Relaxed structures: Ge4SSe3

In Ge4SSe3, every Ge atom was replaced by Zn, Cd or Sn. Each began in the structure of Ge4SSe3, and the atoms and the lattice relaxed within its symmetry.

Ge4SSe3 (P4/mmm), unstable to distortion according to a learned potential, relaxed in LDA (VASP):
{"group": "P4/mmm", "cell": {"a": 3.877, "c": 10.953}, "sites": [["Ge", "1c", 0.5, 0.5, 0], ["Ge", "1d", 0.5, 0.5, 0.5], ["Ge", "2g", 0, 0, 0.2563], ["S", "1b", 0, 0, 0.5], ["Se", "1a", 0, 0, 0], ["Se", "2h", 0.5, 0.5, 0.2515]]}

Zn4SSe3 (P4/mmm), unstable to distortion according to a learned potential, relaxed in r2SCAN (VASP):
{"group": "P4/mmm", "cell": {"a": 3.718, "c": 10.544}, "sites": [["S", "1b", 0, 0, 0.5], ["Se", "1a", 0, 0, 0], ["Se", "2h", 0.5, 0.5, 0.2547], ["Zn", "1c", 0.5, 0.5, 0], ["Zn", "1d", 0.5, 0.5, 0.5], ["Zn", "2g", 0, 0, 0.2613]]}

Zn4SSe3 (P4/mmm), unstable to distortion according to a learned potential, relaxed in LDA (CP2K):
{"group": "P4/mmm", "cell": {"a": 3.656, "c": 10.364}, "sites": [["S", "1b", 0, 0, 0.5], ["Se", "1a", 0, 0, 0], ["Se", "2h", 0.5, 0.5, 0.254], ["Zn", "1c", 0.5, 0.5, 0], ["Zn", "1d", 0.5, 0.5, 0.5], ["Zn", "2g", 0, 0, 0.2603]]}

Cd4SSe3 (P4/mmm), relaxed in r2SCAN (VASP):
{"group": "P4/mmm", "cell": {"a": 3.992, "c": 11.269}, "sites": [["Cd", "1c", 0.5, 0.5, 0], ["Cd", "1d", 0.5, 0.5, 0.5], ["Cd", "2g", 0, 0, 0.2577], ["S", "1b", 0, 0, 0.5], ["Se", "1a", 0, 0, 0], ["Se", "2h", 0.5, 0.5, 0.2533]]}

Cd4SSe3 (P4/mmm), relaxed in LDA (CP2K):
{"group": "P4/mmm", "cell": {"a": 3.921, "c": 11.091}, "sites": [["Cd", "1c", 0.5, 0.5, 0], ["Cd", "1d", 0.5, 0.5, 0.5], ["Cd", "2g", 0, 0, 0.2568], ["S", "1b", 0, 0, 0.5], ["Se", "1a", 0, 0, 0], ["Se", "2h", 0.5, 0.5, 0.2526]]}

Sn4SSe3 (P4/mmm), unstable to distortion according to a learned potential, relaxed in LDA (VASP):
{"group": "P4/mmm", "cell": {"a": 4.142, "c": 11.71}, "sites": [["S", "1b", 0, 0, 0.5], ["Se", "1a", 0, 0, 0], ["Se", "2h", 0.5, 0.5, 0.2511], ["Sn", "1c", 0.5, 0.5, 0], ["Sn", "1d", 0.5, 0.5, 0.5], ["Sn", "2g", 0, 0, 0.2556]]}

Sn4SSe3 (P4/mmm), held on the lattice of Ge4SSe3, relaxed in r2SCAN (VASP):
{"group": "P4/mmm", "cell": {"a": 3.932, "c": 11.131}, "sites": [["S", "1b", 0, 0, 0.5], ["Se", "1a", 0, 0, 0], ["Se", "2h", 0.5, 0.5, 0.2503], ["Sn", "1c", 0.5, 0.5, 0], ["Sn", "1d", 0.5, 0.5, 0.5], ["Sn", "2g", 0, 0, 0.2553]]}

Sn4SSe3 (P4/mmm), held on the lattice of Ge4SSe3, relaxed in PBEsol (GPAW):
{"group": "P4/mmm", "cell": {"a": 3.89, "c": 11.008}, "sites": [["S", "1b", 0, 0, 0.5], ["Se", "1a", 0, 0, 0], ["Se", "2h", 0.5, 0.5, 0.2501], ["Sn", "1c", 0.5, 0.5, 0], ["Sn", "1d", 0.5, 0.5, 0.5], ["Sn", "2g", 0, 0, 0.2555]]}

Sn4SSe3 (P4/mmm), held on the lattice of Ge4SSe3, relaxed in LDA (CP2K):
{"group": "P4/mmm", "cell": {"a": 3.863, "c": 10.934}, "sites": [["S", "1b", 0, 0, 0.5], ["Se", "1a", 0, 0, 0], ["Se", "2h", 0.5, 0.5, 0.2503], ["Sn", "1c", 0.5, 0.5, 0], ["Sn", "1d", 0.5, 0.5, 0.5], ["Sn", "2g", 0, 0, 0.2553]]}
